Relaxed structures: La12Sc6CoPt11

A second Co atom was put on Pt sites at different distances from the first, in Co-doped La2ScPt2. All runs used one cell of 30 atoms, in which the atoms and the lattice relaxed.

La12Sc6CoPt11 (Amm2), relaxed in r2SCAN:
{"group": "Amm2", "cell": {"a": 12.559, "b": 10.933, "c": 10.794}, "sites": [["Co", "2a", 0, 0, 0.8483], ["La", "2b", 0.5, 0, 0.334], ["La", "2b", 0.5, 0, 0.6682], ["La", "4c", 0.1563, 0, 0.6784], ["La", "4c", 0.1656, 0, 0.3348], ["La", "4e", 0.5, 0.1689, 0.9992], ["La", "8f", 0.1646, 0.1653, 0.9974], ["Pt", "2a", 0, 0, 0.1356], ["Pt", "4c", 0.3336, 0, 0.1421], ["Pt", "4c", 0.334, 0, 0.8592], ["Pt", "4d", 0, 0.142, 0.4956], ["Pt", "8f", 0.331, 0.1398, 0.5018], ["Sc", "4d", 0, 0.2493, 0.751], ["Sc", "8f", 0.332, 0.25, 0.2491]]}

La12Sc6CoPt11 (Amm2), relaxed in PBEsol:
{"group": "Amm2", "cell": {"a": 12.487, "b": 10.721, "c": 10.619}, "sites": [["Co", "2a", 0, 0, 0.8564], ["La", "2b", 0.5, 0, 0.3329], ["La", "2b", 0.5, 0, 0.6678], ["La", "4c", 0.1576, 0, 0.6779], ["La", "4c", 0.1655, 0, 0.3335], ["La", "4e", 0.5, 0.1696, 0.9991], ["La", "8f", 0.1642, 0.1658, 0.9971], ["Pt", "2a", 0, 0, 0.1334], ["Pt", "4c", 0.3334, 0, 0.1392], ["Pt", "4c", 0.334, 0, 0.8608], ["Pt", "4d", 0, 0.1393, 0.4978], ["Pt", "8f", 0.3307, 0.1382, 0.5018], ["Sc", "4d", 0, 0.2491, 0.7508], ["Sc", "8f", 0.3317, 0.2498, 0.2489]]}

La6Sc3CoPt5 (Cmmm), close pair, relaxed in r2SCAN:
{"group": "Cmmm", "cell": {"a": 10.725, "b": 10.924, "c": 12.532}, "sites": [["Co", "4h", 0.1517, 0, 0.5], ["La", "4g", 0.1657, 0.5, 0], ["La", "4i", 0, 0.1695, 0], ["La", "8n", 0, 0.1606, 0.34], ["La", "8o", 0.1738, 0.5, 0.3417], ["Pt", "4j", 0, 0.3573, 0.5], ["Pt", "8n", 0, 0.359, 0.1715], ["Pt", "8o", 0.1416, 0, 0.1659], ["Sc", "4f", 0.25, 0.25, 0.5], ["Sc", "8m", 0.25, 0.25, 0.1696]]}

La6Sc3CoPt5 (Cmmm), close pair, relaxed in PBEsol:
{"group": "Cmmm", "cell": {"a": 10.563, "b": 10.705, "c": 12.442}, "sites": [["Co", "4h", 0.1413, 0, 0.5], ["La", "4g", 0.1661, 0.5, 0], ["La", "4i", 0, 0.1705, 0], ["La", "8n", 0, 0.161, 0.3406], ["La", "8o", 0.1744, 0.5, 0.3415], ["Pt", "4j", 0, 0.3605, 0.5], ["Pt", "8n", 0, 0.361, 0.1722], ["Pt", "8o", 0.1393, 0, 0.1659], ["Sc", "4f", 0.25, 0.25, 0.5], ["Sc", "8m", 0.25, 0.25, 0.1703]]}

La6Sc3CoPt5 (Pm), middle pair, relaxed in r2SCAN:
{"group": "Pm", "cell": {"a": 7.536, "b": 12.535, "c": 7.778, "beta": 90.0}, "sites": [["Co", "1b", 0.1351, 0.5, 0.3275], ["Co", "1b", 0.3649, 0.5, 0.8273], ["La", "1a", 0.1687, 0, 0.671], ["La", "1a", 0.3313, 0, 0.171], ["La", "1a", 0.6643, 0, 0.8315], ["La", "1a", 0.8357, 0, 0.3315], ["La", "2c", 0.1765, 0.3444, 0.6756], ["La", "2c", 0.3235, 0.3445, 0.1756], ["La", "2c", 0.6574, 0.3373, 0.8339], ["La", "2c", 0.8426, 0.3373, 0.3339], ["Pt", "1b", 0.6431, 0.5, 0.1297], ["Pt", "1b", 0.8569, 0.5, 0.6297], ["Pt", "2c", 0.1439, 0.1683, 0.3661], ["Pt", "2c", 0.3561, 0.1683, 0.8661], ["Pt", "2c", 0.6398, 0.1689, 0.1432], ["Pt", "2c", 0.8602, 0.1689, 0.6432], ["Sc", "1b", 0.001, 0.5, 0.0044], ["Sc", "1b", 0.4989, 0.5, 0.5044], ["Sc", "2c", 0.5022, 0.1692, 0.4992], ["Sc", "2c", 0.9978, 0.1692, 0.9992]]}

La6Sc3CoPt5 (Pm), middle pair, relaxed in PBEsol:
{"group": "Pm", "cell": {"a": 7.489, "b": 12.526, "c": 7.496, "beta": 90.02}, "sites": [["Co", "1b", 0.35, 0.5, 0.8602], ["Co", "1b", 0.8497, 0.5, 0.6398], ["La", "1a", 0.1683, 0, 0.6698], ["La", "1a", 0.3312, 0, 0.1676], ["La", "1a", 0.6683, 0, 0.8302], ["La", "1a", 0.8312, 0, 0.3324], ["La", "2c", 0.1719, 0.3446, 0.6783], ["La", "2c", 0.3334, 0.3374, 0.1603], ["La", "2c", 0.6718, 0.3445, 0.8218], ["La", "2c", 0.8334, 0.3374, 0.3398], ["Pt", "1b", 0.1331, 0.5, 0.3631], ["Pt", "1b", 0.6332, 0.5, 0.1367], ["Pt", "2c", 0.1408, 0.1693, 0.3628], ["Pt", "2c", 0.3633, 0.1687, 0.8592], ["Pt", "2c", 0.6407, 0.1693, 0.1372], ["Pt", "2c", 0.8633, 0.1687, 0.6408], ["Sc", "1b", 0.0025, 0.5, 0.9986], ["Sc", "1b", 0.5027, 0.5, 0.5016], ["Sc", "2c", 0.4981, 0.1701, 0.499], ["Sc", "2c", 0.9982, 0.1701, 0.001]]}

La6Sc3CoPt5 (C2/m), far pair, relaxed in r2SCAN:
{"group": "C2/m", "cell": {"a": 10.688, "b": 10.924, "c": 12.574, "beta": 90.02}, "sites": [["Co", "4i", 0.1518, 0.5, 0.332], ["La", "4h", 0, 0.3367, 0.5], ["La", "4i", 0.1653, 0, 0.1678], ["La", "4i", 0.1753, 0, 0.507], ["La", "4i", 0.1774, 0, 0.8231], ["La", "8j", 0.0014, 0.3331, 0.1687], ["Pt", "4g", 0, 0.139, 0], ["Pt", "4i", 0.1346, 0.5, 0.6676], ["Pt", "4i", 0.1416, 0.5, 0.9993], ["Pt", "8j", 0.0052, 0.1407, 0.3362], ["Sc", "4e", 0.25, 0.25, 0], ["Sc", "8j", 0.2482, 0.2517, 0.3349]]}

La6Sc3CoPt5 (C2/m), far pair, relaxed in PBEsol:
{"group": "C2/m", "cell": {"a": 10.527, "b": 10.699, "c": 12.498, "beta": 90.04}, "sites": [["Co", "4i", 0.144, 0.5, 0.3324], ["La", "4h", 0, 0.3362, 0.5], ["La", "4i", 0.166, 0, 0.168], ["La", "4i", 0.1758, 0, 0.5063], ["La", "4i", 0.1767, 0, 0.8244], ["La", "8j", 0.0018, 0.3327, 0.1691], ["Pt", "4g", 0, 0.1376, 0], ["Pt", "4i", 0.1329, 0.5, 0.6676], ["Pt", "4i", 0.1395, 0.5, 0.9993], ["Pt", "8j", 0.0036, 0.1386, 0.3364], ["Sc", "4e", 0.25, 0.25, 0], ["Sc", "8j", 0.2482, 0.2521, 0.3351]]}
